Relaxed structures: BaMg2LaFe

The Mg and La atoms of BaMg2LaFe were arranged in different patterns on the sites that they share. All patterns used one cell of 10 atoms with 6 of these sites, and the atoms and the lattice relaxed.

BaMg2LaFe (P4/mmm), P4/mmm order, relaxed in r2SCAN (VASP):
{"group": "P4/mmm", "cell": {"a": 5.399, "c": 4.852}, "sites": [["Ba", "1a", 0, 0, 0], ["Fe", "1d", 0.5, 0.5, 0.5], ["La", "1c", 0.5, 0.5, 0], ["Mg", "2e", 0, 0.5, 0.5]]}

BaMg2LaFe (Imma), Imma order, unstable to distortion according to a learned potential, relaxed in PBEsol (VASP):
{"group": "Imma", "cell": {"a": 7.211, "b": 10.593, "c": 7.097}, "sites": [["Ba", "4a", 0, 0, 0], ["Fe", "4e", 0, 0.25, 0.4693], ["La", "4c", 0.25, 0.25, 0.25], ["Mg", "4b", 0, 0, 0.5], ["Mg", "4d", 0.25, 0.25, 0.75]]}
